Crystal record: Ca2Ni2Ta3O10 (Fmm2)

The starting structure is that of Li2Sr2Nb3O10 (Fmm2), with Li replaced by Ni, Nb replaced by Ta, and Sr replaced by Ca.

VASP relaxed the atoms and the lattice in PBE+U, with PBE PAW potentials (O, Ca_pv, Ni_pv, Ta_pv), a 520 eV cutoff, Gaussian smearing of 0.05 eV, U = 6.2 eV on Ni d and 6×6×6 k-points along the computed cell's own vectors. r2SCAN was run once at that geometry, with no U, from the same starting spins. The spins are collinear and spin–orbit coupling is left out, so no moment has an orbital part. An atom's moment is the part within a sphere round it, so the atoms' moments needn't add up to the cell's. In a test, such moments on V to Ni lay typically 0.2 to 0.4 μB from measured ordered moments. In a test, a search of spin orders like the one below ended with antiparallel spins for three in four known antiferromagnets, and with parallel ones for seven in eight ferromagnets.

Computing times, on virtual CPUs of a shared Intel Xeon server
Method | k-points | Work | Runs | Total CPU time
PBE+U (VASP) | 6×6×6 | 1 cell of 17 atoms, relaxed | 7 | 6.2 h
r2SCAN (VASP) | 6×6×6 | 1 cell of 17 atoms, fixed geometry | 1 | 2 h
A total includes any relaxation, mostly from another method's geometry, and further runs for band edges, spin states, other properties or references, whose cells and meshes can differ.

A machine-learned potential finds that the relaxed structure, once disturbed, distorts and gains about 11 meV per atom or more. The relaxed crystal lies within 0.1 Å of the higher symmetry I4/mmm. In a test of crystals so near a higher symmetry, about one in twenty had stopped over 1 meV per atom short of its minimum. In a metal, r2SCAN tends to overstate moments. The PBE+U formation energy is against the pure elements, each relaxed by the same method but with no U on Ni. It includes the fitted corrections of Wang et al. (2021) that the Materials Project uses: −0.687 eV for each O and −2.541 eV for each Ni. In a test on known compounds, such values lay typically 0.05 eV per atom from measured enthalpies, and over 0.18 in one case of ten. It doesn't show whether the crystal is stable against other compounds.

The crystal is orthorhombic, Fmm2 (No. 42), with a = 5.642 Å, b = 26.866 Å, c = 5.643 Å. These and the sites are of the conventional cell, and the computed one has 17 atoms.

Element | Site | Position | Spin moment in PBE+U (μB) | Spin moment in r2SCAN (μB)
O | 8c | 0, 0.0734, 0.0059 | 0.00 | 0.00
O | 16e | 0.2507, 0.1397, 0.2521 | 0.00 | 0.00
O | 8c | 0, 0.2238, 0.0065 | 0.01 | 0.04
O | 8d | 0.2495, 0, 0.2558 | 0.00 | 0.00
Ca | 8c | 0, 0.0831, 0.4991 | 0.00 | 0.00
Ni | 8b | 1/4, 1/4, 0.2567 | 0.97 | 0.97
Ta | 4a | 0, 0, 0.0049 | 0.02 | 0.02
Ta | 8c | 0, 0.1515, 0.0019 | 0.02 | 0.08

Property | Method and value
Net spin moment of the 17-atom cell | PBE+U gives 2.05 μB, r2SCAN gives 2.20 μB
Formation energy | PBE+U gives −2.748 eV/atom
Volume | PBE+U gives 12.58 Å³ per atom

In PBE+U the state given has parallel spins, and no gap or one of under 0.1 eV. Its spins started with sizes of 3 μB on Ni. The crystal was first relaxed from a start with parallel spins, and one other pattern of signs was then tried at that geometry. The first state is the one given. The other had antiparallel spins that cancel, and lay within 1 meV per atom of Ni of it, above or below. So small a difference leaves the true order open. The relaxation kept the symmetry of the atoms and their starting spins. Any distortions of under 0.02 Å were then averaged out.